Relaxed structures: Ca2Ge

In Ca2Ge, every Ca atom was replaced by Mg, Sr or La. Each began in the structure of Ca2Ge, and the atoms and the lattice relaxed within its symmetry.

Ca2Ge (P63/mmc), unstable to distortion according to a learned potential, relaxed in PBEsol (Quantum ESPRESSO):
{"group": "P6_3/mmc", "cell": {"a": 5.063, "c": 6.918}, "sites": [["Ca", "2a", 0, 0, 0], ["Ca", "2d", "1/3", "2/3", 0.75], ["Ge", "2c", "1/3", "2/3", 0.25]]}

Mg2Ge (P63/mmc), unstable to distortion according to a learned potential, relaxed in PBEsol (Quantum ESPRESSO):
{"group": "P6_3/mmc", "cell": {"a": 4.688, "c": 6.052}, "sites": [["Ge", "2c", "1/3", "2/3", 0.25], ["Mg", "2a", 0, 0, 0], ["Mg", "2d", "1/3", "2/3", 0.75]]}

La2Ge (P63/mmc), held on the lattice of Ca2Ge, relaxed in PBEsol (Quantum ESPRESSO):
{"group": "P6_3/mmc", "cell": {"a": 5.063, "c": 6.918}, "sites": [["Ge", "2c", "1/3", "2/3", 0.25], ["La", "2a", 0, 0, 0], ["La", "2d", "1/3", "2/3", 0.75]]}
